Relaxed structures: Li2BiSbO6

One point defect at a time was put into Li2BiSbO6: Li-on-Bi antisite; Sb interstitial. The perfect cell has 40 atoms. Its lattice was held, and the atoms relaxed.

A neutral Li-on-Bi antisite in Li2BiSbO6 (R3), 40-atom cell, spin-polarized, relaxed in PBEsol (VASP):
{"group": "R3", "cell": {"a": 10.703, "c": 14.404}, "sites": [["Bi", "9b", 0.0028, 0.503, 0.6538], ["Li", "3a", 0, 0, 0.1313], ["Li", "3a", 0, 0, 0.6457], ["Li", "3a", 0, 0, 0.8388], ["Li", "9b", 0.1663, 0.8312, 0.2055], ["Li", "9b", 0.1665, 0.3364, 0.4591], ["O", "9b", 0.0043, 0.317, 0.0819], ["O", "9b", 0.0074, 0.8439, 0.7479], ["O", "9b", 0.023, 0.6886, 0.5861], ["O", "9b", 0.1504, 0.006, 0.2549], ["O", "9b", 0.1512, 0.6696, 0.7443], ["O", "9b", 0.1586, 0.4721, 0.586], ["O", "9b", 0.1625, 0.4954, 0.2705], ["O", "9b", 0.1691, 0.1531, 0.4129], ["Sb", "3a", 0, 0, 0.3442], ["Sb", "9b", 0.0094, 0.5027, 0.3438]]}

A neutral Sb interstitial in Li2BiSbO6 (R3), 40-atom cell, spin-polarized, relaxed in PBEsol (VASP):
41
Lattice="5.3517 -3.0898 4.8013 0 6.1796 4.8013 -5.3517 -3.0898 4.8013" pbc="T T T"
Li -0.21 0.011 1.917
Bi -2.871 -1.671 3.15
O -1.488 0.053 3.601
O 0.885 1.272 3.63
O 0.724 -1.45 3.86
Bi -0.045 3.172 4.572
Bi 2.643 -1.462 4.719
Sb -0.178 -0.055 4.997
O -0.799 1.537 5.925
O -1.183 4.513 6.035
O 1.943 -3.043 6.058
O -3.48 -2.948 6.115
O 4.26 -1.283 6.061
O 1.532 -0.195 6.066
O 1.536 3.384 6.057
O -3.589 -0.163 6.173
O -1.005 -1.406 6.317
Li 2.524 1.579 6.724
Li -2.638 1.57 6.829
Li 0.781 -1.794 6.901
Li -0.559 -3.681 7.083
Sb -2.791 -1.541 7.332
Li 0.091 3.11 7.692
Li 2.882 -1.476 8.084
O -1.785 -2.928 8.433
O 3.361 0.31 8.396
O 1.128 1.737 8.376
O -2.329 0.008 8.461
O -1.774 2.666 8.496
O 3.439 3.08 8.549
O 0.33 -4.488 8.553
O -4.348 1.879 8.614
O 1.092 -1.915 8.673
Bi -0.116 0.024 9.21
Sb 2.574 1.629 9.638
Sb -2.811 1.672 9.849
Sb 0.132 -3.092 9.915
O -0.703 -1.573 10.783
O 1.626 0.332 10.827
O -1.181 1.225 10.793
Li -0.275 -0.145 12.324
